Crystal record: Mg17La2Co4 (I-42m)

The starting structure is that of Mg17Ce2Ru4 (I-42m), with Ru replaced by Co, and Ce replaced by La.

Method
VASP relaxed the atoms and the lattice in PBE, with PBE PAW potentials (Mg, Co, La), a 520 eV cutoff, Gaussian smearing of 0.1 eV and 4×4×4 k-points along the computed cell's own vectors. The spins are collinear and spin–orbit coupling is left out, so no moment has an orbital part. An atom's moment is the part within a sphere round it, so the atoms' moments needn't add up to the cell's.

Computing times, on virtual CPUs of a shared server
Method | k-points | Work | Runs | Total CPU time
PBE (VASP) | 4×4×4 | 1 cell of 23 atoms, relaxed | 4 | 2.5 h
A total includes any relaxation, mostly from another method's geometry, and further runs for band edges, spin states, other properties or references, whose cells and meshes can differ.

The PBE formation energy is against the pure elements, each relaxed by the same method, and has no fitted corrections. In a test on known compounds, such values lay typically 0.05 eV per atom from measured enthalpies, and over 0.18 in one case of ten. It doesn't show whether the crystal is stable against other compounds.

Results
Net spin moment of the 23-atom cell: PBE gives 0.00 μB
Formation energy: PBE gives −0.029 eV/atom
Volume: PBE gives 20.82 Å³ per atom

In PBE the state given has no atom with a moment of 0.1 μB or more, and no gap or one of under 0.1 eV. Its spins started with sizes of 2.5 μB on Co. The crystal was first relaxed from a start with parallel spins, and two other patterns of signs were then tried at that geometry. Both ended with much the same moments as the first. An order that wasn't tried may lie lower. The relaxation kept the symmetry of the atoms and their starting spins. Any distortions of under 0.02 Å were then averaged out.

Structure
The crystal is tetragonal (I-42m). Its 23-atom cell in POSCAR format:
Mg17La2Co4
1.0
-4.9104 4.9104 4.964
4.9104 -4.9104 4.964
4.9104 4.9104 -4.964
Mg Co La
17 4 2
Direct
0 0 0
0.8199 0.5 0.3199
0.1801 0.5 0.6801
0.5 0.1801 0.6801
0.5 0.8199 0.3199
0.2927 0.2927 0.4355
0.8573 0.8573 0.5645
0.1427 0.7073 0
0.7073 0.1427 0
0.11 0.867 0.3511
0.5159 0.7588 0.6489
0.4841 0.133 0.2429
0.89 0.2412 0.7571
0.2412 0.89 0.7571
0.133 0.4841 0.2429
0.867 0.11 0.3511
0.7588 0.5159 0.6489
0.1637 0.1637 0.6517
0.512 0.512 0.3483
0.488 0.8363 0
0.8363 0.488 0
0.6559 0.6559 0
0.3441 0.3441 0

Spin moments in μB, in the same order of atoms:
PBE: 0.00 0.00 0.00 0.00 0.00 0.00 0.00 0.00 0.00 0.00 0.00 0.00 0.00 0.00 0.00 0.00 0.00 0.00 0.00 0.00 0.00 0.00 0.00